Relaxed structures: NbTiMoS6

In NbTiMoS6, every S atom was replaced by O, Se or Te. Each began in the structure of NbTiMoS6, and the atoms and the lattice relaxed within its symmetry.

NbTiMoS6 (P3m1), relaxed in rVV10 (our DFT code):
{"group": "P3m1", "cell": {"a": 3.319, "c": 18.18}, "sites": [["Mo", "1c", "2/3", "1/3", 0.3327], ["Nb", "1b", "1/3", "2/3", 0.6668], ["S", "1a", 0, 0, 0.5789], ["S", "1a", 0, 0, 0.7541], ["S", "1b", "1/3", "2/3", 0.2479], ["S", "1b", "1/3", "2/3", 0.4174], ["S", "1c", "2/3", "1/3", 0.0852], ["S", "1c", "2/3", "1/3", 0.9176], ["Ti", "1a", 0, 0, 0.0014]]}

NbTiMoS6 (P3m1), relaxed in rev-vdW-DF2 (CP2K):
{"group": "P3m1", "cell": {"a": 3.273, "c": 17.907}, "sites": [["Mo", "1c", "2/3", "1/3", 0.3331], ["Nb", "1b", "1/3", "2/3", 0.6668], ["S", "1a", 0, 0, 0.5778], ["S", "1a", 0, 0, 0.755], ["S", "1b", "1/3", "2/3", 0.2472], ["S", "1b", "1/3", "2/3", 0.4187], ["S", "1c", "2/3", "1/3", 0.0859], ["S", "1c", "2/3", "1/3", 0.9162], ["Ti", "1a", 0, 0, 0.0012]]}

NbTiMoTe6 (P3m1), relaxed in rev-vdW-DF2 (CP2K):
{"group": "P3m1", "cell": {"a": 3.697, "c": 20.741}, "sites": [["Mo", "1c", "2/3", "1/3", 0.333], ["Nb", "1b", "1/3", "2/3", 0.6664], ["Te", "1a", 0, 0, 0.5772], ["Te", "1a", 0, 0, 0.7553], ["Te", "1b", "1/3", "2/3", 0.2473], ["Te", "1b", "1/3", "2/3", 0.4184], ["Te", "1c", "2/3", "1/3", 0.0878], ["Te", "1c", "2/3", "1/3", 0.9149], ["Ti", "1a", 0, 0, 0.0017]]}

NbTiMoSe6 (P3m1), held on the lattice of NbTiMoS6, relaxed in rVV10 (our DFT code):
{"group": "P3m1", "cell": {"a": 3.319, "c": 18.184}, "sites": [["Mo", "1c", "2/3", "1/3", 0.3323], ["Nb", "1b", "1/3", "2/3", 0.6674], ["Se", "1a", 0, 0, 0.5717], ["Se", "1a", 0, 0, 0.7625], ["Se", "1b", "1/3", "2/3", 0.2402], ["Se", "1b", "1/3", "2/3", 0.4239], ["Se", "1c", "2/3", "1/3", 0.0918], ["Se", "1c", "2/3", "1/3", 0.9106], ["Ti", "1a", 0, 0, 0.0017]]}
